Monoclinic Sr2Sn2SeS3 from first principles

This crystal was modelled from SrSnS2 (Cm) by replacing 25% of the S by Se in an ordered pattern.

How was it computed?
VASP relaxed the cell in HSE06, with PBE PAW potentials (S, Se, Sr_sv, Sn_d), a 450 eV cutoff, Gaussian smearing of 0.02 eV, 25% exact exchange screened at 0.2 1/Å, and energies, forces and stresses corrected to twice the k-points along each axis by r2SCAN's change. A copy was also relaxed with r2SCAN (VASP) and the machine-learned potential PET-OMAD-S.

Computing times, on virtual CPUs of a shared Intel Xeon server
Method | k-points | One run
HSE06 (VASP) | 3×3×3 | 3.9 min on 16 CPUs
r2SCAN (VASP) | 5×5×5 | 4.7 min on 2 CPUs
r2SCAN-L (VASP) | 5×5×5 | 4.6 min on 2 CPUs
MN15 (VASP) | 3×3×3 | 4.7 min on 16 CPUs
PET-OMAD-S | n/a | under 1 s on 1 CPU
One run is the wall time to compute the 8-atom cell from scratch, at fixed geometry with those k-points, plus any analysis of its bands, orbitals and charges, which differs between methods. Semilocal runs correct the energies, forces and stresses of HSE06 (VASP) for a coarse k-mesh, and a single run's time leaves them out.

The formation energy's elemental references include the S8 molecule. The HSE06 k-mesh is coarse, which can put its gap about 0.05 eV off.

Where are the atoms?
The crystal is monoclinic (Cm). Its primitive cell in extended XYZ format, in Å:
8
Lattice="0 5.9941 0 -6.032 0 0.0364 2.9384 2.997 6.0771" pbc="T T T"
Se 0.119 5.994 3.017
S -2.783 2.997 3.024
S -3.045 5.994 0.297
S -0.035 2.997 0.263
Sr -3.118 2.997 6.035
Sr -3.036 2.997 0.085
Sn -3.072 5.994 2.91
Sn -0.141 2.997 2.894

What is known of its stability?
At 0 K, PET-OMAD-S finds it unstable, with imaginary vibration at the zone centre (down to 66i cm⁻¹). Its HSE06 energy of mixing from SrSnS2 and SrSnSe2 in the Cm structure is −6 meV/atom.

What does the calculation predict?
Band gap (eV): HSE06 gives 0.62, r2SCAN gives 0.46
Formation energy (eV/atom): HSE06 gives −1.351, r2SCAN gives −1.452, PET-OMAD-S gives −1.332
Volume per atom (Å³): HSE06 gives 27.55, r2SCAN gives 27.61, PET-OMAD-S gives 26.34
Harmonic-mean electron mass (m_e): r2SCAN gives 0.158

In HSE06 the gap is direct in this ordered cell. PBEsol in the program VASP disagrees on the band gap, giving 0.08 eV.